Monoclinic MgCdZn2Te4 from first principles

The starting structure is that of MgCdTe2 (R3m), with half of the Cd replaced by Zn and half of the Mg replaced by Zn in one ordered arrangement.

VASP relaxed the cell in PBE, with PBE PAW potentials (Mg, Zn, Cd, Te), a 450 eV cutoff, Gaussian smearing of 0.02 eV. That geometry also served for the hybrid HSE06@PBE (GPAW). A copy was also relaxed with the machine-learned potential SevenNet-l3i5.

Computing times, on virtual CPUs of a shared server
Method | k-points | One run
PBE (VASP) | 6×6×3 | not given
HSE06@PBE (GPAW) | 3×3×2 | 3.2 min on 2 CPUs
SevenNet-l3i5 | n/a | under 1 s on 1 CPU
One run is the wall time to compute the 8-atom cell from scratch, at fixed geometry with those k-points, plus any analysis of its bands, orbitals and charges, which differs between methods.

Spin-orbit coupling is left out of the properties listed below, though the crystal holds Te.

Property | Method and value
Band gap (eV) | PBE gives 1.10, HSE06@PBE gives 1.87
Formation energy (eV/atom) | PBE gives −0.555, SevenNet-l3i5 gives −0.573
Volume per atom (Å³) | PBE gives 32.33, SevenNet-l3i5 gives 32.45
Bulk modulus (GPa) | PBE gives 39, SevenNet-l3i5 gives 39
Harmonic-mean electron mass (m_e) | PBE gives 0.092
Harmonic-mean hole mass (m_e) | PBE gives 0.21
Shear modulus (GPa) | PBE gives 17, SevenNet-l3i5 gives 16

In PBE the gap is direct; the valence edge is mainly Te p; the conduction edge is mainly Te s and Zn s.

At 0 K, PBE finds no imaginary vibration at the zone centre.

The crystal is monoclinic (Cm). Its primitive cell in POSCAR format:
MgCdZn2Te4
1.0
7.4547 -2.2474 0.0128
7.4547 2.2474 0.0128
-1.3504 0 7.7172
Mg Zn Cd Te
1 2 1 4
Direct
0.2478 0.2478 0.7452
0.7532 0.7532 0.2558
0.4983 0.4983 0.4957
0.0011 0.0011 0.0021
0.8067 0.8067 0.9461
0.0565 0.0565 0.6708
0.3157 0.3157 0.4292
0.5706 0.5706 0.2051

Mg has 4 Te at 2.80 to 2.83 Å; Zn has 4 Te at 2.68 to 2.71 Å; Cd has 4 Te at 2.84 to 2.86 Å.